Relaxed structures: Ti5NbAl2C4

In Ti5NbAl2C4, every Nb atom was replaced by V, Mo or Ta. Each began in the structure of Ti5NbAl2C4, and the atoms and the lattice relaxed within its symmetry.

Ti5NbAl2C4 (P3m1), relaxed in MS-B86bl (VASP):
{"group": "P3m1", "cell": {"a": 3.091, "c": 18.684}, "sites": [["Al", "1a", 0, 0, 0.2502], ["Al", "1a", 0, 0, 0.7483], ["C", "1b", "1/3", "2/3", 0.0708], ["C", "1b", "1/3", "2/3", 0.4303], ["C", "1c", "2/3", "1/3", 0.5683], ["C", "1c", "2/3", "1/3", 0.934], ["Nb", "1b", "1/3", "2/3", 0.8702], ["Ti", "1a", 0, 0, 0.0009], ["Ti", "1a", 0, 0, 0.4995], ["Ti", "1b", "1/3", "2/3", 0.6267], ["Ti", "1c", "2/3", "1/3", 0.1282], ["Ti", "1c", "2/3", "1/3", 0.3725]]}

Ti5NbAl2C4 (P3m1), relaxed in r2SCAN+SOC (our DFT code):
{"group": "P3m1", "cell": {"a": 3.081, "c": 18.663}, "sites": [["Al", "1a", 0, 0, 0.2504], ["Al", "1a", 0, 0, 0.7479], ["C", "1b", "1/3", "2/3", 0.0714], ["C", "1b", "1/3", "2/3", 0.43], ["C", "1c", "2/3", "1/3", 0.5683], ["C", "1c", "2/3", "1/3", 0.9343], ["Nb", "1b", "1/3", "2/3", 0.8699], ["Ti", "1a", 0, 0, 0.0011], ["Ti", "1a", 0, 0, 0.4994], ["Ti", "1b", "1/3", "2/3", 0.6261], ["Ti", "1c", "2/3", "1/3", 0.1283], ["Ti", "1c", "2/3", "1/3", 0.3728]]}

Ti5NbAl2C4 (P3m1), relaxed in HSE06 (our DFT code):
{"group": "P3m1", "cell": {"a": 3.068, "c": 18.567}, "sites": [["Al", "1a", 0, 0, 0.2504], ["Al", "1a", 0, 0, 0.7479], ["C", "1b", "1/3", "2/3", 0.0715], ["C", "1b", "1/3", "2/3", 0.4299], ["C", "1c", "2/3", "1/3", 0.5682], ["C", "1c", "2/3", "1/3", 0.9347], ["Nb", "1b", "1/3", "2/3", 0.8704], ["Ti", "1a", 0, 0, 0.0009], ["Ti", "1a", 0, 0, 0.4994], ["Ti", "1b", "1/3", "2/3", 0.6259], ["Ti", "1c", "2/3", "1/3", 0.128], ["Ti", "1c", "2/3", "1/3", 0.3729]]}

Ti5NbAl2C4 (P3m1), relaxed in HSE12s (our DFT code):
{"group": "P3m1", "cell": {"a": 3.061, "c": 18.555}, "sites": [["Al", "1a", 0, 0, 0.2504], ["Al", "1a", 0, 0, 0.748], ["C", "1b", "1/3", "2/3", 0.0715], ["C", "1b", "1/3", "2/3", 0.43], ["C", "1c", "2/3", "1/3", 0.5681], ["C", "1c", "2/3", "1/3", 0.9349], ["Nb", "1b", "1/3", "2/3", 0.8704], ["Ti", "1a", 0, 0, 0.0008], ["Ti", "1a", 0, 0, 0.4993], ["Ti", "1b", "1/3", "2/3", 0.6257], ["Ti", "1c", "2/3", "1/3", 0.1279], ["Ti", "1c", "2/3", "1/3", 0.3729]]}

Ti5VAl2C4 (P3m1), relaxed in PBEsol (our DFT code):
{"group": "P3m1", "cell": {"a": 3.027, "c": 18.313}, "sites": [["Al", "1a", 0, 0, 0.249], ["Al", "1a", 0, 0, 0.7554], ["C", "1b", "1/3", "2/3", 0.0659], ["C", "1b", "1/3", "2/3", 0.4322], ["C", "1c", "2/3", "1/3", 0.5722], ["C", "1c", "2/3", "1/3", 0.9258], ["Ti", "1a", 0, 0, 0.5024], ["Ti", "1a", 0, 0, 0.9959], ["Ti", "1b", "1/3", "2/3", 0.6313], ["Ti", "1c", "2/3", "1/3", 0.1244], ["Ti", "1c", "2/3", "1/3", 0.3736], ["V", "1b", "1/3", "2/3", 0.8719]]}

Ti5VAl2C4 (P3m1), relaxed in r2SCAN+SOC (our DFT code):
{"group": "P3m1", "cell": {"a": 3.044, "c": 18.447}, "sites": [["Al", "1a", 0, 0, 0.249], ["Al", "1a", 0, 0, 0.7554], ["C", "1b", "1/3", "2/3", 0.0662], ["C", "1b", "1/3", "2/3", 0.4319], ["C", "1c", "2/3", "1/3", 0.5723], ["C", "1c", "2/3", "1/3", 0.9255], ["Ti", "1a", 0, 0, 0.5024], ["Ti", "1a", 0, 0, 0.996], ["Ti", "1b", "1/3", "2/3", 0.6315], ["Ti", "1c", "2/3", "1/3", 0.1247], ["Ti", "1c", "2/3", "1/3", 0.3734], ["V", "1b", "1/3", "2/3", 0.8716]]}

Ti5VAl2C4 (P3m1), relaxed in HSE06 (our DFT code):
{"group": "P3m1", "cell": {"a": 3.029, "c": 18.353}, "sites": [["Al", "1a", 0, 0, 0.249], ["Al", "1a", 0, 0, 0.7557], ["C", "1b", "1/3", "2/3", 0.0663], ["C", "1b", "1/3", "2/3", 0.4318], ["C", "1c", "2/3", "1/3", 0.5722], ["C", "1c", "2/3", "1/3", 0.9254], ["Ti", "1a", 0, 0, 0.5025], ["Ti", "1a", 0, 0, 0.996], ["Ti", "1b", "1/3", "2/3", 0.6313], ["Ti", "1c", "2/3", "1/3", 0.1246], ["Ti", "1c", "2/3", "1/3", 0.3735], ["V", "1b", "1/3", "2/3", 0.8718]]}

Ti5VAl2C4 (P3m1), relaxed in HSE12s (our DFT code):
{"group": "P3m1", "cell": {"a": 3.022, "c": 18.33}, "sites": [["Al", "1a", 0, 0, 0.249], ["Al", "1a", 0, 0, 0.7559], ["C", "1b", "1/3", "2/3", 0.0661], ["C", "1b", "1/3", "2/3", 0.432], ["C", "1c", "2/3", "1/3", 0.5722], ["C", "1c", "2/3", "1/3", 0.925], ["Ti", "1a", 0, 0, 0.5026], ["Ti", "1a", 0, 0, 0.996], ["Ti", "1b", "1/3", "2/3", 0.6314], ["Ti", "1c", "2/3", "1/3", 0.1246], ["Ti", "1c", "2/3", "1/3", 0.3736], ["V", "1b", "1/3", "2/3", 0.8718]]}

Ti5MoAl2C4 (P3m1), relaxed in PBEsol (our DFT code):
{"group": "P3m1", "cell": {"a": 3.039, "c": 18.429}, "sites": [["Al", "1a", 0, 0, 0.2497], ["Al", "1a", 0, 0, 0.7517], ["C", "1b", "1/3", "2/3", 0.0688], ["C", "1b", "1/3", "2/3", 0.4313], ["C", "1c", "2/3", "1/3", 0.57], ["C", "1c", "2/3", "1/3", 0.9312], ["Mo", "1b", "1/3", "2/3", 0.8698], ["Ti", "1a", 0, 0, 0.5012], ["Ti", "1a", 0, 0, 0.9975], ["Ti", "1b", "1/3", "2/3", 0.6289], ["Ti", "1c", "2/3", "1/3", 0.1267], ["Ti", "1c", "2/3", "1/3", 0.3733]]}

Ti5MoAl2C4 (P3m1), relaxed in r2SCAN+SOC (our DFT code):
{"group": "P3m1", "cell": {"a": 3.057, "c": 18.557}, "sites": [["Al", "1a", 0, 0, 0.2496], ["Al", "1a", 0, 0, 0.752], ["C", "1b", "1/3", "2/3", 0.069], ["C", "1b", "1/3", "2/3", 0.431], ["C", "1c", "2/3", "1/3", 0.5702], ["C", "1c", "2/3", "1/3", 0.931], ["Mo", "1b", "1/3", "2/3", 0.8693], ["Ti", "1a", 0, 0, 0.5013], ["Ti", "1a", 0, 0, 0.9972], ["Ti", "1b", "1/3", "2/3", 0.6292], ["Ti", "1c", "2/3", "1/3", 0.1269], ["Ti", "1c", "2/3", "1/3", 0.3731]]}

Ti5MoAl2C4 (P3m1), relaxed in HSE06 (our DFT code):
{"group": "P3m1", "cell": {"a": 3.042, "c": 18.472}, "sites": [["Al", "1a", 0, 0, 0.2496], ["Al", "1a", 0, 0, 0.7523], ["C", "1b", "1/3", "2/3", 0.0691], ["C", "1b", "1/3", "2/3", 0.431], ["C", "1c", "2/3", "1/3", 0.5701], ["C", "1c", "2/3", "1/3", 0.9313], ["Mo", "1b", "1/3", "2/3", 0.8697], ["Ti", "1a", 0, 0, 0.5013], ["Ti", "1a", 0, 0, 0.9969], ["Ti", "1b", "1/3", "2/3", 0.629], ["Ti", "1c", "2/3", "1/3", 0.1265], ["Ti", "1c", "2/3", "1/3", 0.3733]]}

Ti5MoAl2C4 (P3m1), relaxed in HSE12s (our DFT code):
{"group": "P3m1", "cell": {"a": 3.035, "c": 18.453}, "sites": [["Al", "1a", 0, 0, 0.2496], ["Al", "1a", 0, 0, 0.7524], ["C", "1b", "1/3", "2/3", 0.069], ["C", "1b", "1/3", "2/3", 0.431], ["C", "1c", "2/3", "1/3", 0.5701], ["C", "1c", "2/3", "1/3", 0.9313], ["Mo", "1b", "1/3", "2/3", 0.8698], ["Ti", "1a", 0, 0, 0.5013], ["Ti", "1a", 0, 0, 0.9968], ["Ti", "1b", "1/3", "2/3", 0.629], ["Ti", "1c", "2/3", "1/3", 0.1264], ["Ti", "1c", "2/3", "1/3", 0.3733]]}

Ti5TaAl2C4 (P3m1), relaxed in MS-B86bl (VASP):
{"group": "P3m1", "cell": {"a": 3.089, "c": 18.656}, "sites": [["Al", "1a", 0, 0, 0.2502], ["Al", "1a", 0, 0, 0.7484], ["C", "1b", "1/3", "2/3", 0.0705], ["C", "1b", "1/3", "2/3", 0.4306], ["C", "1c", "2/3", "1/3", 0.5687], ["C", "1c", "2/3", "1/3", 0.9334], ["Ta", "1b", "1/3", "2/3", 0.8699], ["Ti", "1a", 0, 0, 0.0006], ["Ti", "1a", 0, 0, 0.4999], ["Ti", "1b", "1/3", "2/3", 0.6272], ["Ti", "1c", "2/3", "1/3", 0.128], ["Ti", "1c", "2/3", "1/3", 0.3726]]}

Ti5TaAl2C4 (P3m1), relaxed in r2SCAN+SOC (our DFT code):
{"group": "P3m1", "cell": {"a": 3.078, "c": 18.63}, "sites": [["Al", "1a", 0, 0, 0.2503], ["Al", "1a", 0, 0, 0.7482], ["C", "1b", "1/3", "2/3", 0.071], ["C", "1b", "1/3", "2/3", 0.4303], ["C", "1c", "2/3", "1/3", 0.5688], ["C", "1c", "2/3", "1/3", 0.9334], ["Ta", "1b", "1/3", "2/3", 0.8696], ["Ti", "1a", 0, 0, 0.0007], ["Ti", "1a", 0, 0, 0.4998], ["Ti", "1b", "1/3", "2/3", 0.6268], ["Ti", "1c", "2/3", "1/3", 0.128], ["Ti", "1c", "2/3", "1/3", 0.3729]]}

Ti5TaAl2C4 (P3m1), relaxed in HSE06 (our DFT code):
{"group": "P3m1", "cell": {"a": 3.067, "c": 18.543}, "sites": [["Al", "1a", 0, 0, 0.2503], ["Al", "1a", 0, 0, 0.7477], ["C", "1b", "1/3", "2/3", 0.0713], ["C", "1b", "1/3", "2/3", 0.4301], ["C", "1c", "2/3", "1/3", 0.5685], ["C", "1c", "2/3", "1/3", 0.9343], ["Ta", "1b", "1/3", "2/3", 0.8701], ["Ti", "1a", 0, 0, 0.0008], ["Ti", "1a", 0, 0, 0.4997], ["Ti", "1b", "1/3", "2/3", 0.6264], ["Ti", "1c", "2/3", "1/3", 0.1279], ["Ti", "1c", "2/3", "1/3", 0.373]]}

Ti5TaAl2C4 (P3m1), relaxed in HSE12s (our DFT code):
{"group": "P3m1", "cell": {"a": 3.061, "c": 18.531}, "sites": [["Al", "1a", 0, 0, 0.2504], ["Al", "1a", 0, 0, 0.7478], ["C", "1b", "1/3", "2/3", 0.0713], ["C", "1b", "1/3", "2/3", 0.4301], ["C", "1c", "2/3", "1/3", 0.5684], ["C", "1c", "2/3", "1/3", 0.9345], ["Ta", "1b", "1/3", "2/3", 0.87], ["Ti", "1a", 0, 0, 0.0007], ["Ti", "1a", 0, 0, 0.4996], ["Ti", "1b", "1/3", "2/3", 0.6262], ["Ti", "1c", "2/3", "1/3", 0.1279], ["Ti", "1c", "2/3", "1/3", 0.3731]]}
